Relaxed structures: ZrSnS4

In ZrSnS4, every Zr atom was replaced by Ti or Hf. Each began in the structure of ZrSnS4, and the atoms and the lattice relaxed within its symmetry.

ZrSnS4 (P-3m1), relaxed in LDA (GPAW):
{"group": "P-3m1", "cell": {"a": 3.608, "c": 11.317}, "sites": [["S", "2d", "1/3", "2/3", 0.37], ["S", "2d", "1/3", "2/3", 0.8726], ["Sn", "1b", 0, 0, 0.5], ["Zr", "1a", 0, 0, 0]]}

TiSnS4 (P-3m1), relaxed in LDA (GPAW):
{"group": "P-3m1", "cell": {"a": 3.493, "c": 11.149}, "sites": [["S", "2d", "1/3", "2/3", 0.3643], ["S", "2d", "1/3", "2/3", 0.8793], ["Sn", "1b", 0, 0, 0.5], ["Ti", "1a", 0, 0, 0]]}

TiSnS4 (P-3m1), held on the lattice of ZrSnS4, relaxed in PBE+D3(BJ) (VASP):
{"group": "P-3m1", "cell": {"a": 3.65, "c": 11.503}, "sites": [["S", "2d", "1/3", "2/3", 0.3705], ["S", "2d", "1/3", "2/3", 0.8861], ["Sn", "1b", 0, 0, 0.5], ["Ti", "1a", 0, 0, 0]]}

TiSnS4 (P-3m1), held on the lattice of ZrSnS4, relaxed in LDA (GPAW):
{"group": "P-3m1", "cell": {"a": 3.607, "c": 11.319}, "sites": [["S", "2d", "1/3", "2/3", 0.3695], ["S", "2d", "1/3", "2/3", 0.8855], ["Sn", "1b", 0, 0, 0.5], ["Ti", "1a", 0, 0, 0]]}
